Relaxed structures: MgCo2O4

Biaxial strain was applied to MgCo2O4 in the (100) plane. Positive strain is tensile. Indices refer to the conventional cell of the ordered crystal (Pmmn). The atoms and the rest of the lattice relaxed, so that the only stress is the imposed one.

MgCo2O4 (Pmmn), -1.2% biaxial strain in the (100) plane, relaxed in r2SCAN:
{"group": "Pmmn", "origin": 2, "cell": {"a": 5.584, "b": 9.811, "c": 4.755}, "sites": [["Co", "4d", 0, 0, 0.5], ["Co", "4e", 0.25, 0.5089, 0.008], ["Mg", "2a", 0.25, 0.25, 0.9717], ["Mg", "2b", 0.25, 0.75, 0.6503], ["O", "4e", 0.25, 0.0974, 0.6809], ["O", "4e", 0.25, 0.6052, 0.3496], ["O", "8g", 0.0021, 0.1081, 0.1644]]}

MgCo2O4 (Pmmn), -1.2% biaxial strain in the (100) plane, relaxed in PBE:
{"group": "Pmmn", "origin": 2, "cell": {"a": 5.664, "b": 9.863, "c": 4.817}, "sites": [["Co", "4d", 0, 0, 0.5], ["Co", "4e", 0.25, 0.5094, 0.0083], ["Mg", "2a", 0.25, 0.25, 0.9717], ["Mg", "2b", 0.25, 0.75, 0.6499], ["O", "4e", 0.25, 0.0965, 0.681], ["O", "4e", 0.25, 0.6045, 0.3505], ["O", "8g", 0.0017, 0.1078, 0.1648]]}

MgCo2O4 (Pmmn), -1.2% biaxial strain in the (100) plane, relaxed in r2SCAN+rVV10:
{"group": "Pmmn", "origin": 2, "cell": {"a": 5.569, "b": 9.781, "c": 4.742}, "sites": [["Co", "4d", 0, 0, 0.5], ["Co", "4e", 0.25, 0.5089, 0.008], ["Mg", "2a", 0.25, 0.25, 0.972], ["Mg", "2b", 0.25, 0.75, 0.6512], ["O", "4e", 0.25, 0.0979, 0.6803], ["O", "4e", 0.25, 0.6057, 0.3492], ["O", "8g", 0.0022, 0.1084, 0.1644]]}

MgCo2O4 (Pmmn), -2.4% biaxial strain in the (100) plane, relaxed in r2SCAN:
{"group": "Pmmn", "origin": 2, "cell": {"a": 5.621, "b": 9.691, "c": 4.697}, "sites": [["Co", "4d", 0, 0, 0.5], ["Co", "4e", 0.25, 0.509, 0.0079], ["Mg", "2a", 0.25, 0.25, 0.9732], ["Mg", "2b", 0.25, 0.75, 0.6555], ["O", "4e", 0.25, 0.0985, 0.678], ["O", "4e", 0.25, 0.6061, 0.3506], ["O", "8g", 0.0022, 0.1087, 0.1626]]}

MgCo2O4 (Pmmn), -2.4% biaxial strain in the (100) plane, relaxed in PBE:
{"group": "Pmmn", "origin": 2, "cell": {"a": 5.704, "b": 9.743, "c": 4.758}, "sites": [["Co", "4d", 0, 0, 0.5], ["Co", "4e", 0.25, 0.5096, 0.0082], ["Mg", "2a", 0.25, 0.25, 0.9732], ["Mg", "2b", 0.25, 0.75, 0.6552], ["O", "4e", 0.25, 0.0975, 0.6783], ["O", "4e", 0.25, 0.6054, 0.3515], ["O", "8g", 0.002, 0.1085, 0.1631]]}

MgCo2O4 (Pmmn), -2.4% biaxial strain in the (100) plane, relaxed in r2SCAN+rVV10:
{"group": "Pmmn", "origin": 2, "cell": {"a": 5.606, "b": 9.662, "c": 4.684}, "sites": [["Co", "4d", 0, 0, 0.5], ["Co", "4e", 0.25, 0.509, 0.0078], ["Mg", "2a", 0.25, 0.25, 0.9736], ["Mg", "2b", 0.25, 0.75, 0.6564], ["O", "4e", 0.25, 0.099, 0.6774], ["O", "4e", 0.25, 0.6066, 0.3502], ["O", "8g", 0.0024, 0.109, 0.1625]]}

MgCo2O4 (Pmmn), -3.6% biaxial strain in the (100) plane, relaxed in r2SCAN:
{"group": "Pmmn", "origin": 2, "cell": {"a": 5.66, "b": 9.572, "c": 4.639}, "sites": [["Co", "4d", 0, 0, 0.5], ["Co", "4e", 0.25, 0.5091, 0.0077], ["Mg", "2a", 0.25, 0.25, 0.9749], ["Mg", "2b", 0.25, 0.75, 0.6611], ["O", "4e", 0.25, 0.0996, 0.675], ["O", "4e", 0.25, 0.607, 0.3518], ["O", "8g", 0.0024, 0.1094, 0.1607]]}

MgCo2O4 (Pmmn), -3.6% biaxial strain in the (100) plane, relaxed in PBE:
{"group": "Pmmn", "origin": 2, "cell": {"a": 5.745, "b": 9.623, "c": 4.7}, "sites": [["Co", "4d", 0, 0, 0.5], ["Co", "4e", 0.25, 0.5097, 0.0079], ["Mg", "2a", 0.25, 0.25, 0.9749], ["Mg", "2b", 0.25, 0.75, 0.6609], ["O", "4e", 0.25, 0.0986, 0.6753], ["O", "4e", 0.25, 0.6064, 0.3526], ["O", "8g", 0.0023, 0.109, 0.1612]]}

MgCo2O4 (Pmmn), -3.6% biaxial strain in the (100) plane, relaxed in r2SCAN+rVV10:
{"group": "Pmmn", "origin": 2, "cell": {"a": 5.646, "b": 9.543, "c": 4.627}, "sites": [["Co", "4d", 0, 0, 0.5], ["Co", "4e", 0.25, 0.5091, 0.0076], ["Mg", "2a", 0.25, 0.25, 0.9753], ["Mg", "2b", 0.25, 0.75, 0.6621], ["O", "4e", 0.25, 0.1001, 0.6742], ["O", "4e", 0.25, 0.6076, 0.3514], ["O", "8g", 0.0025, 0.1097, 0.1605]]}

MgCo2O4 (Pmmn), -3.6% biaxial strain in the (100) plane, other dimensions held, relaxed in r2SCAN:
{"group": "Pmmn", "origin": 2, "cell": {"a": 5.551, "b": 9.572, "c": 4.639}, "sites": [["Co", "4d", 0, 0, 0.5], ["Co", "4e", 0.25, 0.5089, 0.0075], ["Mg", "2a", 0.25, 0.25, 0.9748], ["Mg", "2b", 0.25, 0.75, 0.6586], ["O", "4e", 0.25, 0.1004, 0.6759], ["O", "4e", 0.25, 0.608, 0.3492], ["O", "8g", 0.0025, 0.1101, 0.1624]]}

MgCo2O4 (Pmmn), -3.6% biaxial strain in the (100) plane, other dimensions held, relaxed in PBE:
{"group": "Pmmn", "origin": 2, "cell": {"a": 5.627, "b": 9.623, "c": 4.7}, "sites": [["Co", "4d", 0, 0, 0.5], ["Co", "4e", 0.25, 0.5095, 0.0078], ["Mg", "2a", 0.25, 0.25, 0.9746], ["Mg", "2b", 0.25, 0.75, 0.6585], ["O", "4e", 0.25, 0.0995, 0.6761], ["O", "4e", 0.25, 0.6075, 0.35], ["O", "8g", 0.0024, 0.1099, 0.1629]]}

MgCo2O4 (Pmmn), -3.6% biaxial strain in the (100) plane, other dimensions held, relaxed in r2SCAN+rVV10:
{"group": "Pmmn", "origin": 2, "cell": {"a": 5.534, "b": 9.543, "c": 4.627}, "sites": [["Co", "4d", 0, 0, 0.5], ["Co", "4e", 0.25, 0.5089, 0.0073], ["Mg", "2a", 0.25, 0.25, 0.9751], ["Mg", "2b", 0.25, 0.75, 0.6594], ["O", "4e", 0.25, 0.101, 0.6752], ["O", "4e", 0.25, 0.6086, 0.3487], ["O", "8g", 0.0026, 0.1104, 0.1624]]}
